Relaxed structures: Y2O3

In Y2O3, one O atom in 27 (site 3 of 5) was replaced by Si or Ge. All runs used one cell of 45 atoms, in which the atoms and the lattice relaxed.

Y2O3 (C2/m), relaxed in r2SCAN+D3(BJ)-ATM:
{"group": "C2/m", "cell": {"a": 13.901, "b": 3.484, "c": 8.595, "beta": 100.13}, "sites": [["O", "2a", 0, 0, 0], ["O", "4i", 0.0289, 0, 0.6567], ["O", "4i", 0.1278, 0.5, 0.2826], ["O", "4i", 0.1746, 0.5, 0.9699], ["O", "4i", 0.2063, 0.5, 0.6238], ["Y", "4i", 0.0331, 0.5, 0.8132], ["Y", "4i", 0.1353, 0, 0.4874], ["Y", "4i", 0.1904, 0, 0.137]]}

Si substituting for O (site 3 of 5) in Y2O3 (C2/m), 1 in 27, spin-polarized, relaxed in HSE06 (doubtful: the result may have an error that comes from the set-up or the analysis):
45
Lattice="-1.4545 0 8.5455 7.091 -5.2203 0.0738 7.091 5.2203 0.0738" pbc="T T T"
O 6.998 1.761 0.077
O 14.089 -0.021 0.151
O 11.579 -1.74 0.324
O 4.57 -0.001 0.31
O 11.661 1.741 0.384
Y 9.258 -1.74 0.914
Y 2.547 0.023 1.248
Y 9.638 1.717 1.322
Y 6.296 -3.515 1.703
Y 6.296 0.035 1.703
Y 6.364 3.48 1.702
O 8.407 -3.535 2.421
O 8.407 0.055 2.421
O 8.498 3.48 2.512
O 6.167 -1.74 3.013
Si 10.85 -1.74 2.959
O 6.277 1.694 3.089
O 13.368 0.046 3.163
O 3.664 0 3.291
O 10.755 1.74 3.365
Y 8.231 -1.74 4.244
Y 1.263 0.018 4.202
Y 8.354 1.722 4.276
Y 4.402 -1.74 4.438
Y 4.624 1.632 4.59
Y 11.715 0.108 4.664
O 2.098 -1.74 5.341
O 2.06 1.775 5.309
O 9.151 -0.035 5.383
O 6.522 -1.74 5.724
O -0.476 -0.002 5.688
O 6.615 1.742 5.762
O 4.245 -3.483 6.219
O 4.245 0.003 6.219
O 4.299 3.48 6.228
Y 6.314 -3.502 7.05
Y 6.314 0.021 7.05
Y 6.349 3.48 7.131
Y 3.074 -1.74 7.435
Y 3.098 1.756 7.419
Y 10.189 -0.015 7.493
O 1.016 1.649 8.212
O 1.052 -1.74 8.349
O 8.107 0.091 8.286
O 5.636 -1.74 8.616

Si substituting for O (site 3 of 5) in Y2O3 (C2/m), 1 in 27, spin-polarized, relaxed in PBEsol (doubtful: the result may have an error that comes from the set-up or the analysis):
45
Lattice="-1.433 0 8.5059 7.0381 -5.2019 0.0823 7.0381 5.2019 0.0823" pbc="T T T"
O 6.943 1.751 0.083
O 13.981 -0.017 0.166
O 4.533 0.003 0.311
O 11.488 -1.734 0.361
O 11.572 1.731 0.393
Y 9.173 -1.734 0.92
Y 2.526 0.025 1.247
Y 9.564 1.709 1.329
Y 6.231 -3.503 1.715
Y 6.231 0.035 1.715
Y 6.328 3.468 1.699
O 8.35 -3.511 2.429
O 8.35 0.043 2.429
O 8.453 3.468 2.525
Si 10.786 -1.734 2.936
O 6.132 -1.734 3.015
O 6.246 1.697 3.089
O 13.284 0.037 3.172
O 3.658 0.002 3.266
O 10.696 1.732 3.348
Y 8.183 -1.734 4.222
Y 1.258 0.016 4.184
Y 8.296 1.718 4.266
Y 4.384 -1.734 4.433
Y 4.583 1.632 4.574
Y 11.622 0.102 4.656
O 2.081 -1.734 5.327
O 2.07 1.771 5.282
O 9.108 -0.037 5.364
O 6.474 -1.734 5.701
O -0.466 -0.002 5.659
O 6.572 1.736 5.741
O 4.208 -3.467 6.193
O 4.208 -0.001 6.193
O 4.268 3.468 6.208
Y 6.271 -3.488 7.025
Y 6.271 0.02 7.025
Y 6.323 3.468 7.1
Y 3.068 -1.734 7.409
Y 3.091 1.75 7.392
Y 10.13 -0.016 7.474
O 1.019 1.642 8.176
O 1.053 -1.734 8.323
O 8.058 0.092 8.258
O 5.574 -1.734 8.584

Si substituting for O (site 3 of 5) in Y2O3 (C2/m), 1 in 27, spin-polarized, relaxed in r2SCAN (doubtful: the result may have an error that comes from the set-up or the analysis):
45
Lattice="-1.4511 0 8.568 7.0955 -5.2332 0.0776 7.0955 5.2332 0.0776" pbc="T T T"
O 7.011 1.763 0.083
O 14.106 -0.019 0.161
O 11.591 -1.744 0.329
O 4.571 0.002 0.314
O 11.667 1.742 0.392
Y 9.265 -1.744 0.924
Y 2.543 0.022 1.251
Y 9.638 1.722 1.329
Y 6.29 -3.522 1.715
Y 6.29 0.034 1.715
Y 6.368 3.489 1.702
O 8.413 -3.537 2.436
O 8.413 0.048 2.436
O 8.508 3.489 2.525
O 6.173 -1.744 3.029
Si 10.861 -1.744 2.974
O 6.285 1.703 3.101
O 13.38 0.042 3.178
O 3.672 0.001 3.296
O 10.768 1.744 3.374
Y 1.264 0.017 4.211
Y 8.236 -1.744 4.254
Y 8.36 1.728 4.289
Y 4.41 -1.744 4.458
Y 4.625 1.638 4.605
Y 11.72 0.106 4.683
O 2.066 1.779 5.326
O 2.096 -1.744 5.361
O 9.162 -0.035 5.403
O 6.527 -1.744 5.74
O -0.472 -0.001 5.7
O 6.624 1.746 5.778
O 4.246 -3.488 6.239
O 4.246 0 6.239
O 4.305 3.489 6.249
Y 6.324 -3.51 7.073
Y 6.324 0.021 7.073
Y 6.368 3.489 7.147
Y 3.106 1.759 7.437
Y 3.088 -1.744 7.459
Y 10.201 -0.014 7.514
O 1.022 1.653 8.235
O 8.118 0.091 8.313
O 1.058 -1.744 8.373
O 5.629 -1.744 8.642

Si substituting for O (site 3 of 5) in Y2O3 (C2/m), 1 in 27, spin-polarized, relaxed in r2SCAN+D3(BJ)-ATM (doubtful: the result may have an error that comes from the set-up or the analysis):
45
Lattice="-1.442 0 8.5483 7.0732 -5.223 0.0812 7.0732 5.223 0.0812" pbc="T T T"
O 6.989 1.759 0.087
O 14.063 -0.018 0.168
O 11.554 -1.741 0.34
O 4.556 0.004 0.314
O 11.629 1.737 0.395
Y 9.231 -1.741 0.93
Y 2.533 0.023 1.249
Y 9.606 1.718 1.331
Y 6.263 -3.516 1.718
Y 6.263 0.034 1.718
Y 6.352 3.482 1.7
O 8.386 -3.527 2.438
O 8.386 0.045 2.438
O 8.487 3.482 2.528
O 6.156 -1.741 3.028
Si 10.832 -1.741 2.968
O 6.27 1.702 3.1
O 13.343 0.039 3.181
O 3.67 0.002 3.284
O 10.743 1.739 3.365
Y 8.215 -1.741 4.246
Y 1.263 0.017 4.202
Y 8.336 1.724 4.283
Y 4.4 -1.741 4.452
Y 4.61 1.637 4.597
Y 11.683 0.104 4.679
O 2.067 1.777 5.315
O 2.088 -1.741 5.354
O 9.141 -0.036 5.396
O 6.509 -1.741 5.73
O -0.467 0 5.687
O 6.607 1.741 5.768
O 4.234 -3.48 6.225
O 4.234 -0.002 6.225
O 4.296 3.482 6.237
Y 6.307 -3.502 7.061
Y 6.307 0.02 7.061
Y 6.358 3.482 7.132
Y 3.085 -1.741 7.445
Y 3.102 1.756 7.422
Y 10.175 -0.015 7.504
O 1.023 1.651 8.217
O 8.096 0.09 8.298
O 1.059 -1.741 8.357
O 5.607 -1.741 8.625

Ge substituting for O (site 3 of 5) in Y2O3 (C2/m), 1 in 27, spin-polarized, relaxed in HSE06 (doubtful: the result may have an error that comes from the set-up or the analysis):
45
Lattice="-1.4577 0 8.5543 7.0967 -5.2198 0.0721 7.0967 5.2198 0.0721" pbc="T T T"
O 14.105 -0.021 0.149
O 7.008 1.761 0.077
O 11.593 -1.74 0.301
O 4.575 -0.001 0.31
O 11.672 1.74 0.382
Y 9.268 -1.74 0.903
Y 2.55 0.023 1.25
Y 9.647 1.717 1.322
Y 6.304 -3.515 1.702
Y 6.304 0.035 1.702
Y 6.37 3.48 1.696
O 8.412 -3.536 2.421
O 8.412 0.056 2.421
O 8.504 3.48 2.509
O 6.168 -1.74 3.014
Ge 10.849 -1.74 2.968
O 6.282 1.694 3.09
O 13.378 0.046 3.162
O 3.662 0 3.298
O 10.758 1.74 3.37
Y 1.265 0.019 4.204
Y 8.222 -1.74 4.251
Y 8.362 1.721 4.276
Y 4.4 -1.74 4.442
Y 4.638 1.627 4.599
Y 11.735 0.113 4.671
O 2.101 -1.74 5.345
O 2.05 1.777 5.316
O 9.147 -0.037 5.389
O 6.519 -1.74 5.73
O -0.475 -0.002 5.695
O 6.622 1.742 5.767
O 4.247 -3.484 6.226
O 4.247 0.004 6.226
O 4.307 3.48 6.229
Y 6.318 -3.502 7.057
Y 6.318 0.022 7.057
Y 6.354 3.48 7.138
Y 3.074 -1.74 7.443
Y 3.096 1.755 7.42
Y 10.192 -0.015 7.492
O 1.015 1.647 8.22
O 8.111 0.093 8.292
O 1.052 -1.74 8.357
O 5.641 -1.74 8.624

Ge substituting for O (site 3 of 5) in Y2O3 (C2/m), 1 in 27, spin-polarized, relaxed in PBEsol (doubtful: the result may have an error that comes from the set-up or the analysis):
45
Lattice="-1.4369 0 8.5159 7.0418 -5.2015 0.0797 7.0418 5.2015 0.0797" pbc="T T T"
O 6.952 1.751 0.083
O 13.993 -0.017 0.162
O 11.5 -1.734 0.333
O 4.537 0.003 0.311
O 11.579 1.73 0.391
Y 9.186 -1.734 0.909
Y 2.528 0.025 1.248
Y 9.57 1.709 1.327
Y 6.239 -3.502 1.712
Y 6.239 0.034 1.712
Y 6.328 3.468 1.692
O 8.354 -3.51 2.429
O 8.354 0.042 2.429
O 8.453 3.468 2.52
Ge 10.778 -1.734 2.95
O 6.13 -1.734 3.016
O 6.246 1.696 3.089
O 13.288 0.038 3.168
O 3.651 0.002 3.275
O 10.693 1.732 3.355
Y 8.17 -1.734 4.23
Y 1.259 0.017 4.186
Y 8.3 1.717 4.265
Y 4.38 -1.734 4.438
Y 4.595 1.626 4.583
Y 11.636 0.108 4.663
O 2.081 -1.734 5.332
O 2.061 1.773 5.288
O 9.103 -0.039 5.368
O 6.469 -1.734 5.707
O -0.465 0 5.666
O 6.576 1.734 5.746
O 4.208 -3.467 6.201
O 4.208 -0.001 6.201
O 4.274 3.468 6.21
Y 6.271 -3.489 7.034
Y 6.271 0.021 7.034
Y 6.325 3.468 7.105
Y 3.067 -1.734 7.418
Y 3.088 1.749 7.393
Y 10.13 -0.015 7.472
O 1.017 1.639 8.184
O 1.052 -1.734 8.331
O 8.059 0.095 8.264
O 5.578 -1.734 8.592

Ge substituting for O (site 3 of 5) in Y2O3 (C2/m), 1 in 27, spin-polarized, relaxed in r2SCAN (doubtful: the result may have an error that comes from the set-up or the analysis):
45
Lattice="-1.4546 0 8.577 7.0982 -5.233 0.0752 7.0982 5.233 0.0752" pbc="T T T"
O 7.017 1.762 0.081
O 14.116 -0.018 0.157
O 11.6 -1.744 0.305
O 4.574 0.002 0.314
O 11.672 1.742 0.389
Y 9.277 -1.744 0.915
Y 2.544 0.022 1.252
Y 9.642 1.723 1.327
Y 6.297 -3.522 1.712
Y 6.297 0.033 1.712
Y 6.367 3.489 1.696
O 8.416 -3.537 2.436
O 8.416 0.048 2.436
O 8.507 3.489 2.521
O 6.171 -1.744 3.03
Ge 10.854 -1.744 2.988
O 6.284 1.702 3.1
O 13.382 0.042 3.175
O 3.666 0 3.304
O 10.764 1.745 3.379
Y 1.265 0.017 4.213
Y 8.225 -1.744 4.261
Y 8.363 1.727 4.288
Y 4.406 -1.744 4.462
Y 4.634 1.631 4.613
Y 11.732 0.113 4.688
O 2.058 1.781 5.332
O 2.095 -1.744 5.365
O 9.157 -0.036 5.407
O 6.522 -1.744 5.745
O -0.471 0 5.707
O 6.627 1.744 5.782
O 4.246 -3.488 6.246
O 4.246 -0.001 6.246
O 4.31 3.489 6.251
Y 6.325 -3.51 7.08
Y 6.325 0.021 7.08
Y 6.369 3.489 7.152
Y 3.103 1.758 7.438
Y 3.086 -1.744 7.466
Y 10.201 -0.013 7.513
O 1.021 1.651 8.243
O 8.119 0.094 8.318
O 1.057 -1.744 8.381
O 5.633 -1.744 8.65

Ge substituting for O (site 3 of 5) in Y2O3 (C2/m), 1 in 27, spin-polarized, relaxed in r2SCAN+D3(BJ)-ATM (doubtful: the result may have an error that comes from the set-up or the analysis):
45
Lattice="-1.4454 0 8.5574 7.0761 -5.2229 0.0789 7.0761 5.2229 0.0789" pbc="T T T"
O 6.997 1.759 0.086
O 14.073 -0.018 0.165
O 11.564 -1.741 0.316
O 4.559 0.004 0.314
O 11.635 1.737 0.393
Y 9.242 -1.741 0.92
Y 2.534 0.023 1.25
Y 9.61 1.718 1.329
Y 6.269 -3.515 1.716
Y 6.269 0.033 1.716
Y 6.351 3.482 1.694
O 8.39 -3.527 2.437
O 8.39 0.045 2.437
O 8.487 3.482 2.524
O 6.153 -1.741 3.029
Ge 10.826 -1.741 2.981
O 6.27 1.701 3.099
O 13.346 0.04 3.178
O 3.664 0.001 3.292
O 10.74 1.74 3.371
Y 1.263 0.018 4.204
Y 8.204 -1.741 4.252
Y 8.339 1.723 4.283
Y 4.396 -1.741 4.456
Y 4.619 1.63 4.605
Y 11.695 0.111 4.684
O 2.06 1.778 5.32
O 2.088 -1.741 5.358
O 9.136 -0.037 5.399
O 6.504 -1.741 5.735
O -0.466 0.002 5.694
O 6.61 1.739 5.772
O 4.233 -3.48 6.232
O 4.233 -0.002 6.232
O 4.3 3.482 6.239
Y 6.308 -3.502 7.069
Y 6.308 0.021 7.069
Y 6.359 3.482 7.137
Y 3.099 1.755 7.424
Y 3.083 -1.741 7.453
Y 10.175 -0.014 7.503
O 1.021 1.648 8.225
O 8.098 0.093 8.304
O 1.058 -1.741 8.365
O 5.61 -1.741 8.633
